Relaxed structures: CoPt

In CoPt, one Co atom in 16 was replaced by Si, Mo or Ag. All runs used one cell of 32 atoms, in which the atoms and the lattice relaxed.

Si substituting for Co in CoPt (P4/mmm), 1 in 16, spin-polarized, relaxed in PBEsol:
{"group": "I4/mmm", "cell": {"a": 7.546, "c": 14.582}, "sites": [["Co", "2b", 0, 0, 0.5], ["Co", "4c", 0, 0.5, 0], ["Co", "4d", 0, 0.5, 0.25], ["Co", "4e", 0, 0, 0.2487], ["Co", "8f", 0.25, 0.25, 0.25], ["Co", "8h", 0.2415, 0.2415, 0.5], ["Pt", "16n", 0, 0.25, 0.1225], ["Pt", "16n", 0, 0.2503, 0.3734], ["Si", "2a", 0, 0, 0]]}

Si substituting for Co in CoPt (P4/mmm), 1 in 16, spin-polarized, relaxed in r2SCAN:
{"group": "I4/mmm", "cell": {"a": 7.619, "c": 14.799}, "sites": [["Co", "2b", 0, 0, 0.5], ["Co", "4c", 0, 0.5, 0], ["Co", "4d", 0, 0.5, 0.25], ["Co", "4e", 0, 0, 0.2458], ["Co", "8f", 0.25, 0.25, 0.25], ["Co", "8h", 0.2368, 0.2368, 0.5], ["Pt", "16n", 0, 0.2497, 0.1194], ["Pt", "16n", 0, 0.2498, 0.3718], ["Si", "2a", 0, 0, 0]]}

Mo substituting for Co in CoPt (P4/mmm), 1 in 16, spin-polarized, relaxed in PBEsol:
{"group": "I4/mmm", "cell": {"a": 7.524, "c": 14.774}, "sites": [["Co", "2b", 0, 0, 0.5], ["Co", "4c", 0, 0.5, 0], ["Co", "4d", 0, 0.5, 0.25], ["Co", "4e", 0, 0, 0.2509], ["Co", "8f", 0.25, 0.25, 0.25], ["Co", "8h", 0.2493, 0.2493, 0.5], ["Mo", "2a", 0, 0, 0], ["Pt", "16n", 0, 0.2496, 0.3749], ["Pt", "16n", 0, 0.2518, 0.1259]]}

Mo substituting for Co in CoPt (P4/mmm), 1 in 16, spin-polarized, relaxed in r2SCAN:
{"group": "I4/mmm", "cell": {"a": 7.573, "c": 15.058}, "sites": [["Co", "2b", 0, 0, 0.5], ["Co", "4c", 0, 0.5, 0], ["Co", "4d", 0, 0.5, 0.25], ["Co", "4e", 0, 0, 0.2518], ["Co", "8f", 0.25, 0.25, 0.25], ["Co", "8h", 0.2494, 0.2494, 0.5], ["Mo", "2a", 0, 0, 0], ["Pt", "16n", 0, 0.2502, 0.375], ["Pt", "16n", 0, 0.2511, 0.1258]]}

Ag substituting for Co in CoPt (P4/mmm), 1 in 16, spin-polarized, relaxed in PBEsol:
{"group": "I4/mmm", "cell": {"a": 7.542, "c": 14.788}, "sites": [["Ag", "2a", 0, 0, 0], ["Co", "2b", 0, 0, 0.5], ["Co", "4c", 0, 0.5, 0], ["Co", "4d", 0, 0.5, 0.25], ["Co", "4e", 0, 0, 0.2492], ["Co", "8f", 0.25, 0.25, 0.25], ["Co", "8h", 0.2433, 0.2433, 0.5], ["Pt", "16n", 0, 0.249, 0.3749], ["Pt", "16n", 0, 0.2544, 0.1287]]}

Ag substituting for Co in CoPt (P4/mmm), 1 in 16, spin-polarized, relaxed in r2SCAN:
{"group": "I4/mmm", "cell": {"a": 7.613, "c": 14.987}, "sites": [["Ag", "2a", 0, 0, 0], ["Co", "2b", 0, 0, 0.5], ["Co", "4c", 0, 0.5, 0], ["Co", "4d", 0, 0.5, 0.25], ["Co", "4e", 0, 0, 0.2488], ["Co", "8f", 0.25, 0.25, 0.25], ["Co", "8h", 0.2416, 0.2416, 0.5], ["Pt", "16n", 0, 0.2491, 0.3744], ["Pt", "16n", 0, 0.2538, 0.1283]]}
